Relaxed structures: ZrTiO4

In ZrTiO4, every Ti atom was replaced by Si, Ge, Nb or Hf. Each began in the structure of ZrTiO4, and the atoms and the lattice relaxed within its symmetry.

ZrTiO4 (C2/m), relaxed in PBEsol:
{"group": "C2/m", "cell": {"a": 10.895, "b": 3.918, "c": 7.702, "beta": 110.57}, "sites": [["O", "4i", 0.0799, 0, 0.6513], ["O", "4i", 0.083, 0, 0.179], ["O", "4i", 0.1699, 0.5, 0.9717], ["O", "4i", 0.1754, 0.5, 0.4622], ["Ti", "4i", 0.1338, 0, 0.4449], ["Zr", "4i", 0.1223, 0, 0.9291]]}

ZrNbO4 (C2/m), relaxed in PBEsol:
{"group": "C2/m", "cell": {"a": 10.608, "b": 4.082, "c": 7.854, "beta": 111.39}, "sites": [["Nb", "4i", 0.1462, 0, 0.4501], ["O", "4i", 0.0855, 0, 0.6575], ["O", "4i", 0.0894, 0, 0.1771], ["O", "4i", 0.1485, 0.5, 0.4481], ["O", "4i", 0.1645, 0.5, 0.957], ["Zr", "4i", 0.1251, 0, 0.9299]]}

ZrGeO4 (C2/m), held on the lattice of ZrTiO4, relaxed in PBEsol:
{"group": "C2/m", "cell": {"a": 10.894, "b": 3.918, "c": 7.701, "beta": 110.56}, "sites": [["Ge", "4i", 0.1395, 0, 0.4457], ["O", "4i", 0.0826, 0, 0.1881], ["O", "4i", 0.092, 0, 0.649], ["O", "4i", 0.1698, 0.5, 0.9771], ["O", "4i", 0.1775, 0.5, 0.4629], ["Zr", "4i", 0.1231, 0, 0.9217]]}
